Crystal record: GeSiSb2 (R3m)

This crystal was derived from PbSnSb2 (R3m; itself made from GaSb by substitution) by replacing Sn by Si, then replacing Pb by Ge.

Method
Structure relaxed by rev-vdW-DF2 in the program VASP.

Computing times, on virtual CPUs of a shared server
Method | k-points | One run
rev-vdW-DF2 (VASP) | 10×10×10 | 2 min on 2 CPUs
revTPSS (VASP) | 10×10×10 | 2.9 min on 4 CPUs
One run is the wall time to compute the 4-atom cell from scratch, at fixed geometry with those k-points, plus any analysis of its bands, orbitals and charges, which differs between methods.

A machine-learned potential finds that this structure, once disturbed, distorts and gains at least 75 meV per atom.

Structure
The crystal is trigonal (R3m). Its primitive cell in POSCAR format:
GeSiSb2
1.0
2.0353 3.5253 0
-2.0353 3.5253 0
0 -2.3502 9.0696
Si Sb Ge
1 2 1
Direct
0.0137 0.0137 0.0412
0.636 0.636 0.908
0.109 0.109 0.3269
0.4913 0.4913 0.4739

Si has 4 Sb at 2.59 to 2.64 Å; Ge has 3 Sb at 2.70 Å.

Properties
Formation energy (eV/atom): rev-vdW-DF2 gives 0.272
Volume per atom (Å³): rev-vdW-DF2 gives 32.54

It has no band gap in rev-vdW-DF2.

Stability
At 0 K, local-orbital LDA in the program CP2K finds no imaginary vibration at the zone centre. In rev-vdW-DF2 it is unstable against its elements.